Relaxed structures: Sc2Te3

Films of Sc2Te3 with (0001) faces were cut to different thicknesses. Each has the bulk's composition, and bare surfaces. The in-plane lattice was held at the bulk's, and all atoms relaxed.

The (0001) surface of Sc2Te3 (R-3c), 6.6 Å film, relaxed in HSE06:
10
Lattice="7.2655 0 0 -3.6328 6.2921 0 0 0 19.4201" pbc="T T F"
Sc 3.633 2.097 7.805
Te 0.933 2.097 7.904
Te -2.283 4.436 7.904
Te 1.35 6.051 7.904
Sc 0 0 9.71
Sc 0 4.195 9.71
Te -0.933 2.097 11.516
Te 2.283 4.436 11.516
Te -1.35 6.051 11.516
Sc 3.633 2.097 11.615

The (0001) surface of Sc2Te3 (R-3c), 6.6 Å film, relaxed in PBEsol:
10
Lattice="7.1444 0 0 -3.5722 6.1872 0 0 0 19.4201" pbc="T T F"
Te 0.882 2.062 7.892
Sc 3.572 2.062 7.892
Te -2.227 4.393 7.892
Te 1.345 5.919 7.892
Sc 0 0 9.71
Sc 0 4.125 9.71
Te -0.882 2.062 11.528
Sc 3.572 2.062 11.528
Te 2.227 4.393 11.528
Te -1.345 5.919 11.528

The (0001) surface of Sc2Te3 (R-3c), 6.6 Å film, relaxed in r2SCAN:
10
Lattice="7.27 0 0 -3.635 6.296 0 0 0 19.4201" pbc="T T F"
Sc 3.635 2.099 7.762
Te 0.937 2.099 7.905
Te -2.286 4.435 7.905
Te 1.349 6.058 7.905
Sc 0 0 9.71
Sc 0 4.197 9.71
Te -0.937 2.099 11.515
Te 2.286 4.435 11.515
Te -1.349 6.058 11.515
Sc 3.635 2.099 11.659

The (0001) surface of Sc2Te3 (R-3c), 9.9 Å film, relaxed in HSE06:
15
Lattice="7.2655 0 0 -3.6328 6.2921 0 0 0 22.7198" pbc="T T F"
Te 4.844 0 7.992
Te 1.211 2.097 7.992
Te -2.422 4.195 7.992
Sc 0 0 9.462
Sc 3.633 2.097 9.462
Sc 0 4.195 9.462
Te 2.422 0 11.36
Te -1.211 2.097 11.36
Te 2.422 4.195 11.36
Sc 0 0 13.258
Sc 3.633 2.097 13.258
Sc 0 4.195 13.258
Te 4.844 0 14.728
Te 1.211 2.097 14.728
Te -2.422 4.195 14.728

The (0001) surface of Sc2Te3 (R-3c), 13.2 Å film, relaxed in HSE06:
20
Lattice="7.2655 0 0 -3.6328 6.2921 0 0 0 26.0194" pbc="T T F"
Te 4.888 0 7.965
Te 1.189 2.059 7.965
Te -2.444 4.233 7.965
Sc 3.633 2.097 9.395
Sc 0 4.195 9.395
Sc 0 0 9.514
Te 2.465 0 11.327
Te -1.232 2.134 11.327
Te 2.4 4.158 11.327
Sc 3.633 2.097 13.01
Sc 0 4.195 13.01
Te 4.801 0 14.692
Te 1.232 2.134 14.692
Te -2.4 4.158 14.692
Sc 0 0 16.506
Sc 3.633 2.097 16.624
Sc 0 4.195 16.624
Te 2.377 0 18.055
Te -1.189 2.059 18.055
Te 2.444 4.233 18.055

The (0001) surface of Sc2Te3 (R-3c), 13.2 Å film, relaxed in PBEsol:
20
Lattice="7.1444 0 0 -3.5722 6.1872 0 0 0 26.0194" pbc="T T F"
Te 4.792 0 7.988
Te 1.176 2.038 7.988
Te -2.396 4.15 7.988
Sc 0 0 9.531
Sc 3.572 2.062 9.458
Sc 0 4.125 9.458
Te 2.395 0 11.345
Te -1.198 2.074 11.345
Te 2.375 4.113 11.345
Sc 3.572 2.062 13.01
Sc 0 4.125 13.01
Te 4.749 0 14.674
Te 1.198 2.074 14.674
Te -2.375 4.113 14.674
Sc 0 0 16.489
Sc 3.572 2.062 16.562
Sc 0 4.125 16.562
Te 2.353 0 18.031
Te -1.176 2.038 18.031
Te 2.396 4.15 18.031

The (0001) surface of Sc2Te3 (R-3c), 13.2 Å film, relaxed in r2SCAN:
20
Lattice="7.27 0 0 -3.635 6.296 0 0 0 26.0194" pbc="T T F"
Te 4.887 0 7.945
Te 1.191 2.063 7.945
Te -2.444 4.232 7.945
Sc 3.635 2.099 9.385
Sc 0 4.197 9.385
Sc 0 0 9.498
Te 2.466 0 11.317
Te -1.233 2.135 11.317
Te 2.402 4.161 11.317
Sc 3.635 2.099 13.01
Sc 0 4.197 13.01
Te 4.804 0 14.702
Te 1.233 2.135 14.702
Te -2.402 4.161 14.702
Sc 0 0 16.522
Sc 3.635 2.099 16.634
Sc 0 4.197 16.634
Te 2.383 0 18.074
Te -1.191 2.063 18.074
Te 2.444 4.232 18.074
